Relaxed structures: Li3Sb

Biaxial strain was applied to Li3Sb in the (001) plane. Positive strain is tensile. The atoms and the rest of the lattice relaxed, so that the only stress is the imposed one.

Li3Sb (Fm-3m), relaxed in MS2 (GPAW):
{"group": "Fm-3m", "cell": {"a": 6.507}, "sites": [["Li", "4b", 0, 0, 0.5], ["Li", "8c", 0.25, 0.25, 0.25], ["Sb", "4a", 0, 0, 0]]}

Li3Sb (Fm-3m), -1.6% biaxial strain in the (001) plane, relaxed in r2SCAN (VASP):
{"group": "I4/mmm", "cell": {"a": 4.545, "c": 6.648}, "sites": [["Li", "2b", 0, 0, 0.5], ["Li", "4d", 0, 0.5, 0.25], ["Sb", "2a", 0, 0, 0]]}

Li3Sb (Fm-3m), -1.6% biaxial strain in the (001) plane, relaxed in PBEsol (Quantum ESPRESSO):
{"group": "I4/mmm", "cell": {"a": 4.516, "c": 6.609}, "sites": [["Li", "2b", 0, 0, 0.5], ["Li", "4d", 0, 0.5, 0.25], ["Sb", "2a", 0, 0, 0]]}

Li3Sb (Fm-3m), -1.6% biaxial strain in the (001) plane, relaxed in LDA (GPAW):
{"group": "I4/mmm", "cell": {"a": 4.455, "c": 6.52}, "sites": [["Li", "2b", 0, 0, 0.5], ["Li", "4d", 0, 0.5, 0.25], ["Sb", "2a", 0, 0, 0]]}

Li3Sb (Fm-3m), -1.6% biaxial strain in the (001) plane, relaxed in MS2 (GPAW):
{"group": "I4/mmm", "cell": {"a": 4.528, "c": 6.634}, "sites": [["Li", "2b", 0, 0, 0.5], ["Li", "4d", 0, 0.5, 0.25], ["Sb", "2a", 0, 0, 0]]}

Li3Sb (Fm-3m), -1.6% biaxial strain in the (001) plane, relaxed in PBEsol+D3(BJ) (SIESTA):
{"group": "I4/mmm", "cell": {"a": 4.424, "c": 6.458}, "sites": [["Li", "2b", 0, 0, 0.5], ["Li", "4d", 0, 0.5, 0.25], ["Sb", "2a", 0, 0, 0]]}

Li3Sb (Fm-3m), -0.8% biaxial strain in the (001) plane, relaxed in r2SCAN (VASP):
{"group": "I4/mmm", "cell": {"a": 4.582, "c": 6.594}, "sites": [["Li", "2b", 0, 0, 0.5], ["Li", "4d", 0, 0.5, 0.25], ["Sb", "2a", 0, 0, 0]]}

Li3Sb (Fm-3m), -0.8% biaxial strain in the (001) plane, relaxed in PBEsol (Quantum ESPRESSO):
{"group": "I4/mmm", "cell": {"a": 4.553, "c": 6.542}, "sites": [["Li", "2b", 0, 0, 0.5], ["Li", "4d", 0, 0.5, 0.25], ["Sb", "2a", 0, 0, 0]]}

Li3Sb (Fm-3m), -0.8% biaxial strain in the (001) plane, relaxed in LDA (GPAW):
{"group": "I4/mmm", "cell": {"a": 4.491, "c": 6.461}, "sites": [["Li", "2b", 0, 0, 0.5], ["Li", "4d", 0, 0.5, 0.25], ["Sb", "2a", 0, 0, 0]]}

Li3Sb (Fm-3m), -0.8% biaxial strain in the (001) plane, relaxed in MS2 (GPAW):
{"group": "I4/mmm", "cell": {"a": 4.565, "c": 6.57}, "sites": [["Li", "2b", 0, 0, 0.5], ["Li", "4d", 0, 0.5, 0.25], ["Sb", "2a", 0, 0, 0]]}

Li3Sb (Fm-3m), -0.8% biaxial strain in the (001) plane, relaxed in PBEsol+D3(BJ) (SIESTA):
{"group": "I4/mmm", "cell": {"a": 4.46, "c": 6.405}, "sites": [["Li", "2b", 0, 0, 0.5], ["Li", "4d", 0, 0.5, 0.25], ["Sb", "2a", 0, 0, 0]]}

Li3Sb (Fm-3m), +0.8% biaxial strain in the (001) plane, relaxed in r2SCAN (VASP):
{"group": "I4/mmm", "cell": {"a": 4.656, "c": 6.485}, "sites": [["Li", "2b", 0, 0, 0.5], ["Li", "4d", 0, 0.5, 0.25], ["Sb", "2a", 0, 0, 0]]}

Li3Sb (Fm-3m), +0.8% biaxial strain in the (001) plane, relaxed in PBEsol (Quantum ESPRESSO):
{"group": "I4/mmm", "cell": {"a": 4.627, "c": 6.436}, "sites": [["Li", "2b", 0, 0, 0.5], ["Li", "4d", 0, 0.5, 0.25], ["Sb", "2a", 0, 0, 0]]}

Li3Sb (Fm-3m), +0.8% biaxial strain in the (001) plane, relaxed in LDA (GPAW):
{"group": "I4/mmm", "cell": {"a": 4.564, "c": 6.348}, "sites": [["Li", "2b", 0, 0, 0.5], ["Li", "4d", 0, 0.5, 0.25], ["Sb", "2a", 0, 0, 0]]}

Li3Sb (Fm-3m), +0.8% biaxial strain in the (001) plane, relaxed in MS2 (GPAW):
{"group": "I4/mmm", "cell": {"a": 4.638, "c": 6.448}, "sites": [["Li", "2b", 0, 0, 0.5], ["Li", "4d", 0, 0.5, 0.25], ["Sb", "2a", 0, 0, 0]]}

Li3Sb (Fm-3m), +0.8% biaxial strain in the (001) plane, relaxed in PBEsol+D3(BJ) (SIESTA):
{"group": "I4/mmm", "cell": {"a": 4.532, "c": 6.312}, "sites": [["Li", "2b", 0, 0, 0.5], ["Li", "4d", 0, 0.5, 0.25], ["Sb", "2a", 0, 0, 0]]}

Li3Sb (Fm-3m), +1.6% biaxial strain in the (001) plane, relaxed in r2SCAN (VASP):
{"group": "I4/mmm", "cell": {"a": 4.693, "c": 6.433}, "sites": [["Li", "2b", 0, 0, 0.5], ["Li", "4d", 0, 0.5, 0.25], ["Sb", "2a", 0, 0, 0]]}

Li3Sb (Fm-3m), +1.6% biaxial strain in the (001) plane, relaxed in PBEsol (Quantum ESPRESSO):
{"group": "I4/mmm", "cell": {"a": 4.663, "c": 6.383}, "sites": [["Li", "2b", 0, 0, 0.5], ["Li", "4d", 0, 0.5, 0.25], ["Sb", "2a", 0, 0, 0]]}

Li3Sb (Fm-3m), +1.6% biaxial strain in the (001) plane, relaxed in LDA (GPAW):
{"group": "I4/mmm", "cell": {"a": 4.6, "c": 6.295}, "sites": [["Li", "2b", 0, 0, 0.5], ["Li", "4d", 0, 0.5, 0.25], ["Sb", "2a", 0, 0, 0]]}

Li3Sb (Fm-3m), +1.6% biaxial strain in the (001) plane, relaxed in MS2 (GPAW):
{"group": "I4/mmm", "cell": {"a": 4.675, "c": 6.391}, "sites": [["Li", "2b", 0, 0, 0.5], ["Li", "4d", 0, 0.5, 0.25], ["Sb", "2a", 0, 0, 0]]}

Li3Sb (Fm-3m), +1.6% biaxial strain in the (001) plane, relaxed in PBEsol+D3(BJ) (SIESTA):
{"group": "I4/mmm", "cell": {"a": 4.568, "c": 6.262}, "sites": [["Li", "2b", 0, 0, 0.5], ["Li", "4d", 0, 0.5, 0.25], ["Sb", "2a", 0, 0, 0]]}

Li3Sb (Fm-3m), +1.6% biaxial strain in the (001) plane, other dimensions held, relaxed in r2SCAN (VASP):
{"group": "I4/mmm", "cell": {"a": 4.693, "c": 6.532}, "sites": [["Li", "2b", 0, 0, 0.5], ["Li", "4d", 0, 0.5, 0.25], ["Sb", "2a", 0, 0, 0]]}

Li3Sb (Fm-3m), +1.6% biaxial strain in the (001) plane, other dimensions held, relaxed in PBEsol (Quantum ESPRESSO):
{"group": "I4/mmm", "cell": {"a": 4.663, "c": 6.491}, "sites": [["Li", "2b", 0, 0, 0.5], ["Li", "4d", 0, 0.5, 0.25], ["Sb", "2a", 0, 0, 0]]}

Li3Sb (Fm-3m), +1.6% biaxial strain in the (001) plane, other dimensions held, relaxed in LDA (GPAW):
{"group": "I4/mmm", "cell": {"a": 4.6, "c": 6.403}, "sites": [["Li", "2b", 0, 0, 0.5], ["Li", "4d", 0, 0.5, 0.25], ["Sb", "2a", 0, 0, 0]]}

Li3Sb (Fm-3m), +1.6% biaxial strain in the (001) plane, other dimensions held, relaxed in MS2 (GPAW):
{"group": "I4/mmm", "cell": {"a": 4.675, "c": 6.508}, "sites": [["Li", "2b", 0, 0, 0.5], ["Li", "4d", 0, 0.5, 0.25], ["Sb", "2a", 0, 0, 0]]}

Li3Sb (Fm-3m), +1.6% biaxial strain in the (001) plane, other dimensions held, relaxed in PBEsol+D3(BJ) (SIESTA):
{"group": "I4/mmm", "cell": {"a": 4.568, "c": 6.358}, "sites": [["Li", "2b", 0, 0, 0.5], ["Li", "4d", 0, 0.5, 0.25], ["Sb", "2a", 0, 0, 0]]}
